Relaxed structures: ZrTi6Sn4

Biaxial strain was applied to ZrTi6Sn4 in the (0001) plane. Positive strain is tensile. Indices refer to the conventional cell of the ordered crystal (R-3m). The atoms and the rest of the lattice relaxed, so that the only stress is the imposed one.

ZrTi6Sn4 (R-3m), relaxed in PBEsol (VASP):
{"group": "R-3m", "cell": {"a": 5.636, "c": 22.418}, "sites": [["Sn", "6c", 0, 0, 0.1253], ["Sn", "6c", 0, 0, 0.332], ["Ti", "18h", 0.0092, 0.5046, 0.106], ["Zr", "3a", 0, 0, 0]]}

ZrTi6Sn4 (R-3m), -2% biaxial strain in the (0001) plane, relaxed in r2SCAN (VASP):
{"group": "R-3m", "cell": {"a": 5.591, "c": 22.775}, "sites": [["Sn", "6c", 0, 0, 0.1252], ["Sn", "6c", 0, 0, 0.3323], ["Ti", "18h", 0.0069, 0.5034, 0.1056], ["Zr", "3a", 0, 0, 0]]}

ZrTi6Sn4 (R-3m), -2% biaxial strain in the (0001) plane, relaxed in PBEsol (VASP):
{"group": "R-3m", "cell": {"a": 5.523, "c": 22.624}, "sites": [["Sn", "6c", 0, 0, 0.1252], ["Sn", "6c", 0, 0, 0.3321], ["Ti", "18h", 0.0079, 0.504, 0.1055], ["Zr", "3a", 0, 0, 0]]}

ZrTi6Sn4 (R-3m), -1% biaxial strain in the (0001) plane, relaxed in r2SCAN (VASP):
{"group": "R-3m", "cell": {"a": 5.648, "c": 22.671}, "sites": [["Sn", "6c", 0, 0, 0.1252], ["Sn", "6c", 0, 0, 0.3322], ["Ti", "18h", 0.0074, 0.5037, 0.1059], ["Zr", "3a", 0, 0, 0]]}

ZrTi6Sn4 (R-3m), -1% biaxial strain in the (0001) plane, relaxed in PBEsol (VASP):
{"group": "R-3m", "cell": {"a": 5.58, "c": 22.521}, "sites": [["Sn", "6c", 0, 0, 0.1252], ["Sn", "6c", 0, 0, 0.3321], ["Ti", "18h", 0.0085, 0.5043, 0.1058], ["Zr", "3a", 0, 0, 0]]}

ZrTi6Sn4 (R-3m), +1% biaxial strain in the (0001) plane, relaxed in r2SCAN (VASP):
{"group": "R-3m", "cell": {"a": 5.762, "c": 22.455}, "sites": [["Sn", "6c", 0, 0, 0.1253], ["Sn", "6c", 0, 0, 0.332], ["Ti", "18h", 0.0089, 0.5045, 0.1066], ["Zr", "3a", 0, 0, 0]]}

ZrTi6Sn4 (R-3m), +1% biaxial strain in the (0001) plane, relaxed in PBEsol (VASP):
{"group": "R-3m", "cell": {"a": 5.693, "c": 22.313}, "sites": [["Sn", "6c", 0, 0, 0.1254], ["Sn", "6c", 0, 0, 0.3318], ["Ti", "18h", 0.0101, 0.505, 0.1063], ["Zr", "3a", 0, 0, 0]]}

ZrTi6Sn4 (R-3m), +2% biaxial strain in the (0001) plane, relaxed in r2SCAN (VASP):
{"group": "R-3m", "cell": {"a": 5.819, "c": 22.342}, "sites": [["Sn", "6c", 0, 0, 0.1254], ["Sn", "6c", 0, 0, 0.3319], ["Ti", "18h", 0.0101, 0.505, 0.107], ["Zr", "3a", 0, 0, 0]]}

ZrTi6Sn4 (R-3m), +2% biaxial strain in the (0001) plane, relaxed in PBEsol (VASP):
{"group": "R-3m", "cell": {"a": 5.749, "c": 22.205}, "sites": [["Sn", "6c", 0, 0, 0.1255], ["Sn", "6c", 0, 0, 0.3317], ["Ti", "18h", 0.0112, 0.5056, 0.1067], ["Zr", "3a", 0, 0, 0]]}

ZrTi6Sn4 (R-3m), +2% biaxial strain in the (0001) plane, other dimensions held, relaxed in r2SCAN (VASP):
{"group": "R-3m", "cell": {"a": 5.819, "c": 22.567}, "sites": [["Sn", "6c", 0, 0, 0.1253], ["Sn", "6c", 0, 0, 0.332], ["Ti", "18h", 0.0093, 0.5046, 0.1068], ["Zr", "3a", 0, 0, 0]]}

ZrTi6Sn4 (R-3m), +2% biaxial strain in the (0001) plane, other dimensions held, relaxed in PBEsol (VASP):
{"group": "R-3m", "cell": {"a": 5.749, "c": 22.418}, "sites": [["Sn", "6c", 0, 0, 0.1254], ["Sn", "6c", 0, 0, 0.3318], ["Ti", "18h", 0.0105, 0.5052, 0.1065], ["Zr", "3a", 0, 0, 0]]}
